Relaxed structures: Mg2GaPN4

Biaxial strain was applied to Mg2GaPN4 in the (001) plane. Positive strain is tensile. Indices refer to the conventional cell of the ordered crystal (Pmn21). The atoms and the rest of the lattice relaxed, so that the only stress is the imposed one.

Mg2GaPN4 (Pmn21), -1.6% biaxial strain in the (001) plane, relaxed in r2SCAN:
{"group": "Pmn2_1", "cell": {"a": 6.046, "b": 5.543, "c": 5.122}, "sites": [["Ga", "2a", 0, 0.647, 0.5075], ["Mg", "4b", 0.2485, 0.8288, 0.0034], ["N", "2a", 0, 0.3442, 0.3287], ["N", "2a", 0, 0.6088, 0.886], ["N", "4b", 0.2238, 0.1857, 0.9085], ["P", "2a", 0, 0.335, 0.0087]]}

Mg2GaPN4 (Pmn21), -1.6% biaxial strain in the (001) plane, relaxed in PBEsol:
{"group": "Pmn2_1", "cell": {"a": 6.042, "b": 5.555, "c": 5.131}, "sites": [["Ga", "2a", 0, 0.6472, 0.5076], ["Mg", "4b", 0.2486, 0.8287, 0.0039], ["N", "2a", 0, 0.3451, 0.3287], ["N", "2a", 0, 0.6088, 0.8851], ["N", "4b", 0.2242, 0.1851, 0.9085], ["P", "2a", 0, 0.3352, 0.0085]]}

Mg2GaPN4 (Pmn21), -1.6% biaxial strain in the (001) plane, relaxed in r2SCAN+D3(BJ):
{"group": "Pmn2_1", "cell": {"a": 6.022, "b": 5.523, "c": 5.103}, "sites": [["Ga", "2a", 0, 0.6475, 0.5074], ["Mg", "4b", 0.2485, 0.829, 0.0036], ["N", "2a", 0, 0.3441, 0.3291], ["N", "2a", 0, 0.6091, 0.886], ["N", "4b", 0.224, 0.1853, 0.9081], ["P", "2a", 0, 0.3349, 0.0087]]}

Mg2GaPN4 (Pmn21), -0.8% biaxial strain in the (001) plane, relaxed in r2SCAN:
{"group": "Pmn2_1", "cell": {"a": 6.095, "b": 5.588, "c": 5.099}, "sites": [["Ga", "2a", 0, 0.6464, 0.5068], ["Mg", "4b", 0.2482, 0.829, 0.0014], ["N", "2a", 0, 0.3445, 0.3305], ["N", "2a", 0, 0.6082, 0.8871], ["N", "4b", 0.2232, 0.1866, 0.9094], ["P", "2a", 0, 0.3354, 0.0088]]}

Mg2GaPN4 (Pmn21), -0.8% biaxial strain in the (001) plane, relaxed in PBEsol:
{"group": "Pmn2_1", "cell": {"a": 6.091, "b": 5.6, "c": 5.107}, "sites": [["Ga", "2a", 0, 0.6466, 0.5068], ["Mg", "4b", 0.2482, 0.8289, 0.0018], ["N", "2a", 0, 0.3454, 0.3306], ["N", "2a", 0, 0.6083, 0.8863], ["N", "4b", 0.2236, 0.186, 0.9094], ["P", "2a", 0, 0.3355, 0.0086]]}

Mg2GaPN4 (Pmn21), -0.8% biaxial strain in the (001) plane, relaxed in r2SCAN+D3(BJ):
{"group": "Pmn2_1", "cell": {"a": 6.071, "b": 5.567, "c": 5.079}, "sites": [["Ga", "2a", 0, 0.647, 0.5067], ["Mg", "4b", 0.2482, 0.8292, 0.0015], ["N", "2a", 0, 0.3443, 0.3309], ["N", "2a", 0, 0.6086, 0.8872], ["N", "4b", 0.2234, 0.1861, 0.9091], ["P", "2a", 0, 0.3352, 0.0088]]}

Mg2GaPN4 (Pmn21), +0.8% biaxial strain in the (001) plane, relaxed in r2SCAN:
{"group": "Pmn2_1", "cell": {"a": 6.193, "b": 5.678, "c": 5.052}, "sites": [["Ga", "2a", 0, 0.6451, 0.5054], ["Mg", "4b", 0.2477, 0.829, 0.9973], ["N", "2a", 0, 0.345, 0.334], ["N", "2a", 0, 0.6069, 0.8892], ["N", "4b", 0.2219, 0.1881, 0.9112], ["P", "2a", 0, 0.3359, 0.009]]}

Mg2GaPN4 (Pmn21), +0.8% biaxial strain in the (001) plane, relaxed in PBEsol:
{"group": "Pmn2_1", "cell": {"a": 6.19, "b": 5.69, "c": 5.058}, "sites": [["Ga", "2a", 0, 0.6454, 0.5053], ["Mg", "4b", 0.2477, 0.8291, 0.9975], ["N", "2a", 0, 0.3458, 0.3343], ["N", "2a", 0, 0.607, 0.8886], ["N", "4b", 0.2223, 0.1876, 0.9113], ["P", "2a", 0, 0.336, 0.0088]]}

Mg2GaPN4 (Pmn21), +0.8% biaxial strain in the (001) plane, relaxed in r2SCAN+D3(BJ):
{"group": "Pmn2_1", "cell": {"a": 6.169, "b": 5.657, "c": 5.031}, "sites": [["Ga", "2a", 0, 0.6458, 0.5052], ["Mg", "4b", 0.2476, 0.8293, 0.9972], ["N", "2a", 0, 0.3448, 0.3346], ["N", "2a", 0, 0.6073, 0.8894], ["N", "4b", 0.2222, 0.1877, 0.911], ["P", "2a", 0, 0.3357, 0.009]]}

Mg2GaPN4 (Pmn21), +1.6% biaxial strain in the (001) plane, relaxed in r2SCAN:
{"group": "Pmn2_1", "cell": {"a": 6.242, "b": 5.723, "c": 5.028}, "sites": [["Ga", "2a", 0, 0.6443, 0.5048], ["Mg", "4b", 0.2475, 0.8289, 0.9952], ["N", "2a", 0, 0.3452, 0.3358], ["N", "2a", 0, 0.6062, 0.8902], ["N", "4b", 0.2213, 0.1888, 0.9121], ["P", "2a", 0, 0.3361, 0.0091]]}

Mg2GaPN4 (Pmn21), +1.6% biaxial strain in the (001) plane, relaxed in PBEsol:
{"group": "Pmn2_1", "cell": {"a": 6.239, "b": 5.736, "c": 5.033}, "sites": [["Ga", "2a", 0, 0.6446, 0.5046], ["Mg", "4b", 0.2474, 0.829, 0.9955], ["N", "2a", 0, 0.346, 0.3361], ["N", "2a", 0, 0.6064, 0.8897], ["N", "4b", 0.2216, 0.1883, 0.9122], ["P", "2a", 0, 0.3362, 0.0089]]}

Mg2GaPN4 (Pmn21), +1.6% biaxial strain in the (001) plane, relaxed in r2SCAN+D3(BJ):
{"group": "Pmn2_1", "cell": {"a": 6.218, "b": 5.702, "c": 5.006}, "sites": [["Ga", "2a", 0, 0.6451, 0.5045], ["Mg", "4b", 0.2474, 0.8293, 0.9951], ["N", "2a", 0, 0.3451, 0.3365], ["N", "2a", 0, 0.6066, 0.8905], ["N", "4b", 0.2215, 0.1884, 0.912], ["P", "2a", 0, 0.336, 0.0091]]}

Mg2GaPN4 (Pmn21), +1.6% biaxial strain in the (001) plane, other dimensions held, relaxed in r2SCAN:
{"group": "Pmn2_1", "cell": {"a": 6.242, "b": 5.723, "c": 5.075}, "sites": [["Ga", "2a", 0, 0.6439, 0.5056], ["Mg", "4b", 0.2477, 0.8285, 0.9967], ["N", "2a", 0, 0.3453, 0.3337], ["N", "2a", 0, 0.6061, 0.8892], ["N", "4b", 0.2213, 0.189, 0.9118], ["P", "2a", 0, 0.3361, 0.0091]]}

Mg2GaPN4 (Pmn21), +1.6% biaxial strain in the (001) plane, other dimensions held, relaxed in PBEsol:
{"group": "Pmn2_1", "cell": {"a": 6.239, "b": 5.736, "c": 5.083}, "sites": [["Ga", "2a", 0, 0.6441, 0.5055], ["Mg", "4b", 0.2477, 0.8286, 0.997], ["N", "2a", 0, 0.3461, 0.3339], ["N", "2a", 0, 0.6062, 0.8886], ["N", "4b", 0.2217, 0.1885, 0.9119], ["P", "2a", 0, 0.3363, 0.0088]]}

Mg2GaPN4 (Pmn21), +1.6% biaxial strain in the (001) plane, other dimensions held, relaxed in r2SCAN+D3(BJ):
{"group": "Pmn2_1", "cell": {"a": 6.218, "b": 5.702, "c": 5.055}, "sites": [["Ga", "2a", 0, 0.6446, 0.5053], ["Mg", "4b", 0.2477, 0.8289, 0.9967], ["N", "2a", 0, 0.3451, 0.3343], ["N", "2a", 0, 0.6065, 0.8894], ["N", "4b", 0.2216, 0.1885, 0.9116], ["P", "2a", 0, 0.336, 0.0091]]}
